Crystal record: BaPbCl (R-3m)

This crystal was built from BaPbI (R-3m) by replacing I by Cl.

r2SCAN+D3(BJ): meta-GGA DFT (VASP), gave the structure
HSE06+D3(BJ): hybrid DFT (VASP), relaxed for itself
rev-vdW-DF2: plane-wave DFT (VASP), relaxed for itself
SevenNet-0+D3(BJ): machine-learned potential, relaxed for itself

Computing times, on virtual CPUs of a shared AMD EPYC server
Method | k-points | One run
r2SCAN+D3(BJ) (VASP) | 6×6×6 | 4.3 min on 1 CPU
rev-vdW-DF2 (VASP) | 6×6×6 | 2.6 min on 2 CPUs
r2SCAN (VASP) | 6×6×6 | 6.5 min on 1 CPU
HSE06+D3(BJ) (VASP) | 3×3×3 | 1.8 min on 16 CPUs
SevenNet-0+D3(BJ) | n/a | under 1 s on 1 CPU
One run is the wall time to compute the 6-atom cell from scratch, at fixed geometry with those k-points, plus any analysis of its bands, orbitals and charges, which differs between methods. Semilocal runs correct the energies, forces and stresses of HSE06+D3(BJ) (VASP) for a coarse k-mesh, and a single run's time leaves them out.

The cell's proportions changed by 23% as it relaxed. HSE06+D3(BJ) (VASP): In tests on layered crystals, this functional made a layer's own lattice about 1% too small, and put the layers about 3% too close.

The crystal is trigonal (R-3m). Its primitive cell in extended XYZ format, in Å:
6
Lattice="4.9495 0 0 -2.4747 -4.2864 0 0 2.8576 -9.8495" pbc="T T T"
Cl 2.475 -1.429 -3.909
Cl 0 0 -5.94
Ba 2.475 -1.429 -7.128
Ba 0 0 -2.721
Pb 2.475 1.429 -9.228
Pb 0 -2.858 -0.622

Property | r2SCAN+D3(BJ) | HSE06+D3(BJ) | rev-vdW-DF2 | SevenNet-0+D3(BJ)
Formation energy (eV/atom) | −1.782 | −1.697 | −1.600 | −1.582
Volume per atom (Å³) | 34.83 | 33.44 | 34.87 | 35.13
Bulk modulus (GPa) | 34 | n/a | 32 | 31
Shear modulus (GPa) | 16 | n/a | 14 | 8
Highest TO phonon at Γ (cm⁻¹) | n/a | n/a | 165 | 143

It has no band gap in r2SCAN+D3(BJ). It has none in HSE06+D3(BJ) either.

At 0 K, rev-vdW-DF2 finds no imaginary vibration at the zone centre, though SevenNet-0+D3(BJ) finds it unstable, with imaginary vibration in a supercell of 24 atoms (down to 42i cm⁻¹).